Relaxed structures: MgLa2Y

Films of MgLa2Y with (100) faces were cut to different thicknesses. Each has the bulk's composition, and bare surfaces. The in-plane lattice was held at the bulk's, and all atoms relaxed.

MgLa2Y (I-4m2), relaxed in PBEsol (our DFT code):
{"group": "I-4m2", "cell": {"a": 4.925, "c": 10.06}, "sites": [["La", "2a", 0, 0, 0], ["La", "2d", 0, 0.5, 0.75], ["Mg", "2c", 0, 0.5, 0.25], ["Y", "2b", 0, 0, 0.5]]}

MgLa2Y (I-4m2), relaxed in OFR2 (VASP):
{"group": "I-4m2", "cell": {"a": 4.967, "c": 10.152}, "sites": [["La", "2a", 0, 0, 0], ["La", "2d", 0, 0.5, 0.75], ["Mg", "2c", 0, 0.5, 0.25], ["Y", "2b", 0, 0, 0.5]]}

The (100) surface of MgLa2Y (I-4m2), 4.9 Å film, relaxed in r2SCAN (our DFT code):
8
Lattice="10.2832 0 0 0 5.0323 0 0 0 15.4626" pbc="T T F"
La 7.739 0 6.173
La 4.941 2.516 6.497
Y 0.218 2.516 6.671
Mg 2.527 0 7.056
Mg 7.668 2.516 8.407
Y 5.36 0 8.792
La 10.082 0 8.965
La 2.598 2.516 9.29

The (100) surface of MgLa2Y (I-4m2), 4.9 Å film, relaxed in PBEsol (our DFT code):
8
Lattice="10.0563 0 0 0 4.9264 0 0 0 15.4626" pbc="T T F"
La 7.546 0 6.291
La 4.878 2.463 6.516
Y 0.178 2.463 6.619
Mg 2.482 0 6.963
Mg 7.51 2.463 8.499
Y 5.206 0 8.843
La 9.907 0 8.947
La 2.518 2.463 9.172

The (100) surface of MgLa2Y (I-4m2), 7.4 Å film, relaxed in r2SCAN (our DFT code):
12
Lattice="10.2832 0 0 0 5.0323 0 0 0 17.9252" pbc="T T F"
La 7.874 0 6.561
Y 0.13 2.516 6.624
La 5.109 2.516 6.64
Mg 2.493 0 6.736
Y 5.125 0 8.963
La 9.972 0 8.963
La 2.533 2.516 8.963
Mg 7.717 2.516 8.963
Mg 2.493 0 11.189
Y 0.13 2.516 11.301
La 5.109 2.516 11.285
La 7.874 0 11.364

The (100) surface of MgLa2Y (I-4m2), 7.4 Å film, relaxed in PBEsol (our DFT code):
12
Lattice="10.0563 0 0 0 4.9264 0 0 0 17.9252" pbc="T T F"
La 7.669 0 6.601
La 5.025 2.463 6.627
Mg 2.441 0 6.713
Y 0.107 2.463 6.66
Y 5.01 0 8.963
La 9.781 0 8.963
La 2.514 2.463 8.963
Mg 7.521 2.463 8.963
Mg 2.441 0 11.212
La 7.669 0 11.324
Y 0.107 2.463 11.265
La 5.025 2.463 11.298

The (100) surface of MgLa2Y (I-4m2), 9.9 Å film, relaxed in r2SCAN (our DFT code) (doubtful):
16
Lattice="10.2832 0 0 0 5.0323 0 0 0 20.3877" pbc="T T F"
La 7.792 0 6.388
La 5.071 2.516 6.513
Y 0.148 2.516 6.592
Mg 2.545 0 6.787
Mg 7.675 2.516 8.827
Y 5.211 0 8.938
La 10.052 0 8.94
La 2.64 2.516 9.053
La 7.781 0 11.335
Y 0.069 2.516 11.45
La 4.911 2.516 11.448
Mg 2.534 0 11.56
Mg 7.686 2.516 13.601
Y 5.289 0 13.795
La 10.212 0 13.875
La 2.65 2.516 14

The (100) surface of MgLa2Y (I-4m2), 9.9 Å film, relaxed in PBEsol (our DFT code):
16
Lattice="10.0563 0 0 0 4.9264 0 0 0 20.3877" pbc="T T F"
La 7.568 0 6.453
La 5.021 2.463 6.57
Mg 2.482 0 6.736
Y 0.068 2.463 6.669
Y 5.055 0 8.943
Mg 7.526 2.463 8.878
La 9.97 0 9
La 2.536 2.463 9.012
La 7.564 0 11.376
Y 0.027 2.463 11.445
La 4.942 2.463 11.388
Mg 2.498 0 11.51
Y 5.096 0 13.718
Mg 7.51 2.463 13.651
La 10.049 0 13.818
La 2.54 2.463 13.934

The (100) surface of MgLa2Y (I-4m2), 12.3 Å film, relaxed in r2SCAN (our DFT code):
20
Lattice="10.2832 0 0 0 5.0323 0 0 0 22.8503" pbc="T T F"
La 7.801 0 6.506
La 5.067 2.516 6.523
Y 0.14 2.516 6.593
Mg 2.509 0 6.723
Y 5.15 0 8.902
La 10.028 0 8.929
La 2.579 2.516 8.94
Mg 7.687 2.516 8.883
Mg 2.571 0 11.425
La 7.905 0 11.425
Y 0.12 2.516 11.425
La 5.171 2.516 11.425
Y 5.15 0 13.948
La 10.028 0 13.922
La 2.579 2.516 13.91
Mg 7.687 2.516 13.967
Mg 2.509 0 16.127
La 7.801 0 16.345
Y 0.14 2.516 16.258
La 5.067 2.516 16.327

The (100) surface of MgLa2Y (I-4m2), 12.3 Å film, relaxed in PBEsol (our DFT code):
20
Lattice="10.0563 0 0 0 4.9264 0 0 0 22.8503" pbc="T T F"
La 7.601 0 6.593
La 4.993 2.463 6.596
Mg 2.454 0 6.733
Y 0.103 2.463 6.668
Mg 7.521 2.463 8.935
Y 5.013 0 8.963
La 9.857 0 8.983
La 2.523 2.463 8.961
Mg 2.514 0 11.425
La 7.694 0 11.425
Y 0.094 2.463 11.425
La 5.104 2.463 11.425
Y 5.013 0 13.887
La 9.857 0 13.868
La 2.523 2.463 13.889
Mg 7.521 2.463 13.915
Mg 2.454 0 16.117
Y 0.103 2.463 16.183
La 7.601 0 16.257
La 4.993 2.463 16.254
